Relaxed structures: Bi4SeTe5

A uniaxial stress strained Bi4SeTe5 along [1-100]. Positive strain is tensile. Indices refer to the conventional cell of the ordered crystal (R-3m). The atoms and the rest of the lattice relaxed, so that the only stress is the imposed one.

Bi4SeTe5 (R-3m), -1.6% uniaxial strain along [1-100], relaxed in r2SCAN+rVV10 (our DFT code):
{"group": "C2/m", "cell": {"a": 7.409, "b": 4.365, "c": 21.051, "beta": 97.38}, "sites": [["Bi", "4i", 0.1964, 0.5, 0.0879], ["Bi", "4i", 0.1997, 0, 0.5992], ["Se", "2a", 0, 0, 0], ["Te", "2d", 0, 0.5, 0.5], ["Te", "4i", 0.1053, 0, 0.3171], ["Te", "4i", 0.1088, 0.5, 0.8283]]}

Bi4SeTe5 (R-3m), -1.6% uniaxial strain along [1-100], relaxed in rVV10 (our DFT code):
{"group": "C2/m", "cell": {"a": 7.571, "b": 4.461, "c": 20.82, "beta": 97.57}, "sites": [["Bi", "4i", 0.1973, 0.5, 0.0902], ["Bi", "4i", 0.2007, 0, 0.6018], ["Se", "2a", 0, 0, 0], ["Te", "2d", 0, 0.5, 0.5], ["Te", "4i", 0.1039, 0, 0.3123], ["Te", "4i", 0.1074, 0.5, 0.8239]]}

Bi4SeTe5 (R-3m), -0.8% uniaxial strain along [1-100], relaxed in r2SCAN+rVV10 (our DFT code):
{"group": "C2/m", "cell": {"a": 7.469, "b": 4.356, "c": 20.971, "beta": 97.13}, "sites": [["Bi", "4i", 0.1962, 0.5, 0.0879], ["Bi", "4i", 0.1997, 0, 0.5992], ["Se", "2a", 0, 0, 0], ["Te", "2d", 0, 0.5, 0.5], ["Te", "4i", 0.1056, 0, 0.317], ["Te", "4i", 0.1091, 0.5, 0.8283]]}

Bi4SeTe5 (R-3m), -0.8% uniaxial strain along [1-100], relaxed in rVV10 (our DFT code):
{"group": "C2/m", "cell": {"a": 7.633, "b": 4.451, "c": 20.742, "beta": 97.34}, "sites": [["Bi", "4i", 0.197, 0.5, 0.0902], ["Bi", "4i", 0.2006, 0, 0.6018], ["Se", "2a", 0, 0, 0], ["Te", "2d", 0, 0.5, 0.5], ["Te", "4i", 0.104, 0, 0.3122], ["Te", "4i", 0.1077, 0.5, 0.8238]]}

Bi4SeTe5 (R-3m), +0.8% uniaxial strain along [1-100], relaxed in r2SCAN+rVV10 (our DFT code):
{"group": "C2/m", "cell": {"a": 7.589, "b": 4.339, "c": 20.807, "beta": 96.7}, "sites": [["Bi", "4i", 0.1958, 0.5, 0.088], ["Bi", "4i", 0.1999, 0, 0.5994], ["Se", "2a", 0, 0, 0], ["Te", "2d", 0, 0.5, 0.5], ["Te", "4i", 0.1057, 0, 0.3169], ["Te", "4i", 0.1097, 0.5, 0.8282]]}

Bi4SeTe5 (R-3m), +0.8% uniaxial strain along [1-100], relaxed in rVV10 (our DFT code):
{"group": "C2/m", "cell": {"a": 7.755, "b": 4.434, "c": 20.579, "beta": 96.94}, "sites": [["Bi", "4i", 0.1964, 0.5, 0.0903], ["Bi", "4i", 0.2006, 0, 0.602], ["Se", "2a", 0, 0, 0], ["Te", "2d", 0, 0.5, 0.5], ["Te", "4i", 0.1041, 0, 0.3121], ["Te", "4i", 0.1082, 0.5, 0.8238]]}

Bi4SeTe5 (R-3m), +1.6% uniaxial strain along [1-100], relaxed in r2SCAN+rVV10 (our DFT code):
{"group": "C2/m", "cell": {"a": 7.649, "b": 4.332, "c": 20.721, "beta": 96.51}, "sites": [["Bi", "4i", 0.1955, 0.5, 0.088], ["Bi", "4i", 0.1999, 0, 0.5995], ["Se", "2a", 0, 0, 0], ["Te", "2d", 0, 0.5, 0.5], ["Te", "4i", 0.1057, 0, 0.3168], ["Te", "4i", 0.1099, 0.5, 0.8282]]}

Bi4SeTe5 (R-3m), +1.6% uniaxial strain along [1-100], relaxed in rVV10 (our DFT code):
{"group": "C2/m", "cell": {"a": 7.817, "b": 4.427, "c": 20.495, "beta": 96.76}, "sites": [["Bi", "4i", 0.1961, 0.5, 0.0903], ["Bi", "4i", 0.2007, 0, 0.6021], ["Se", "2a", 0, 0, 0], ["Te", "2d", 0, 0.5, 0.5], ["Te", "4i", 0.1041, 0, 0.312], ["Te", "4i", 0.1084, 0.5, 0.8237]]}

Bi4SeTe5 (R-3m), +1.6% uniaxial strain along [1-100], relaxed in LDA (CP2K):
{"group": "C2/m", "cell": {"a": 7.609, "b": 4.309, "c": 19.848, "beta": 96.8}, "sites": [["Bi", "4i", 0.1961, 0.5, 0.0897], ["Bi", "4i", 0.2008, 0, 0.6022], ["Se", "2a", 0, 0, 0], ["Te", "2d", 0, 0.5, 0.5], ["Te", "4i", 0.1035, 0, 0.3102], ["Te", "4i", 0.108, 0.5, 0.8227]]}

Bi4SeTe5 (R-3m), +1.6% uniaxial strain along [1-100], other dimensions held, relaxed in r2SCAN+rVV10 (our DFT code):
{"group": "C2/m", "cell": {"a": 7.65, "b": 4.347, "c": 20.895, "beta": 97.01}, "sites": [["Bi", "4i", 0.1968, 0.5, 0.0875], ["Bi", "4i", 0.2013, 0, 0.5989], ["Se", "2a", 0, 0, 0], ["Te", "2d", 0, 0.5, 0.5], ["Te", "4i", 0.103, 0, 0.318], ["Te", "4i", 0.1072, 0.5, 0.8293]]}

Bi4SeTe5 (R-3m), +1.6% uniaxial strain along [1-100], other dimensions held, relaxed in rVV10 (our DFT code):
{"group": "C2/m", "cell": {"a": 7.818, "b": 4.442, "c": 20.666, "beta": 97.24}, "sites": [["Bi", "4i", 0.1971, 0.5, 0.09], ["Bi", "4i", 0.2017, 0, 0.6017], ["Se", "2a", 0, 0, 0], ["Te", "2d", 0, 0.5, 0.5], ["Te", "4i", 0.1019, 0, 0.313], ["Te", "4i", 0.1063, 0.5, 0.8246]]}
